Relaxed structures: SrAl2ZrO6

In SrAl2ZrO6 at 3 GPa, every Zr atom was replaced by Ti, Sn or Hf. Each began in the structure of SrAl2ZrO6, and the atoms and the lattice relaxed at 3 GPa within its symmetry.

SrAl2TiO6 (Imm2), at 3 GPa, relaxed in PBE (VASP):
{"group": "Imm2", "cell": {"a": 5.391, "b": 7.401, "c": 5.125}, "sites": [["Al", "4d", 0, 0.2388, 0.4961], ["O", "2a", 0, 0, 0.4305], ["O", "2b", 0, 0.5, 0.6752], ["O", "8e", 0.2182, 0.3128, 0.2166], ["Sr", "2a", 0, 0, 0.9876], ["Ti", "2b", 0, 0.5, 0.048]]}

SrAl2SnO6 (Imm2), at 3 GPa, relaxed in PBE (VASP):
{"group": "Imm2", "cell": {"a": 5.43, "b": 7.517, "c": 5.201}, "sites": [["Al", "4d", 0, 0.2389, 0.4979], ["O", "2a", 0, 0, 0.4362], ["O", "2b", 0, 0.5, 0.6442], ["O", "8e", 0.2255, 0.3039, 0.2223], ["Sn", "2b", 0, 0.5, 0.0411], ["Sr", "2a", 0, 0, 0.9933]]}

SrAl2HfO6 (Imm2), at 3 GPa, relaxed in PBE (VASP):
{"group": "Imm2", "cell": {"a": 5.341, "b": 7.454, "c": 5.23}, "sites": [["Al", "4d", 0, 0.243, 0.4997], ["Hf", "2b", 0, 0.5, 0.0374], ["O", "2a", 0, 0, 0.4357], ["O", "2b", 0, 0.5, 0.6405], ["O", "8e", 0.2253, 0.3059, 0.2232], ["Sr", "2a", 0, 0, 0.9944]]}
